Mg2CdSe2Te (Cmc21)

The starting structure is a calculated one from the Alexandria database (agm004751308).

How was it computed?
HSE06: hybrid DFT (VASP), gave the structure
r2SCAN: meta-GGA DFT (VASP), relaxed for itself
PET-OMAD-S: machine-learned potential, relaxed for itself
PBEsol: plane-wave DFT (VASP), relaxed for itself

Computing times, on virtual CPUs of a shared Intel Xeon server
Method | k-points | One run
HSE06 (VASP) | 2×2×2 | 4.2 min on 2 CPUs
PBEsol (VASP) | 4×4×4 | 3.1 min on 1 CPU
r2SCAN (VASP) | 4×4×4 | 5.5 min on 1 CPU
HSEsol (VASP) | 2×2×2 | 2.1 min on 4 CPUs
PET-OMAD-S | n/a | under 1 s on 1 CPU
One run is the wall time to compute the 12-atom cell from scratch, at fixed geometry with those k-points, plus any analysis of its bands, orbitals and charges, which differs between methods. Semilocal runs correct the energies, forces and stresses of HSE06 (VASP) for a coarse k-mesh, and a single run's time leaves them out.

Spin-orbit coupling is left out of the properties listed below, though the crystal holds Te. The HSE06 k-mesh is coarse, which can put its gap about 0.05 eV off.

Where are the atoms?
{"space_group": "Cmc21 (No. 36)", "abc_angstrom": [13.134, 7.535, 7.089], "angles": [90, 90, 90], "sites": [["Mg", "8b", 0.3223, 0.3437, 0.4998], ["Se", "8b", 0.3265, 0.3392, 0.1353], ["Cd", "4a", 0, 0.6837, 0.0244], ["Te", "4a", 0, 0.3207, 0.1253]]}

Mg has 3 Se at 2.58 and 1 Te at 2.79 Å; Cd has 2 Se at 2.68 and 2 Te at 2.83 Å.

What does the calculation predict?
Property | HSE06 | r2SCAN | PET-OMAD-S | PBEsol
Band gap (eV) | 2.78 | 2.45 | n/a | 1.78
Formation energy (eV/atom) | −1.097 | −1.124 | −0.895 | −0.895
Volume per atom (Å³) | 29.23 | 29.17 | 28.84 | 28.84
Bulk modulus (GPa) | n/a | n/a | 43 | 45
Harmonic-mean electron mass (m_e) | n/a | 0.187 | n/a | 0.151
Harmonic-mean hole mass (m_e) | n/a | 0.54 | n/a | 0.42
Shear modulus (GPa) | n/a | n/a | 13 | 14
Debye temperature from elasticity (K) | n/a | n/a | 193 | 196

In HSE06 the gap is direct; the valence edge is mainly Se p and Te p.

What is known of its stability?
At 0 K, PBEsol finds no imaginary vibration at the zone centre.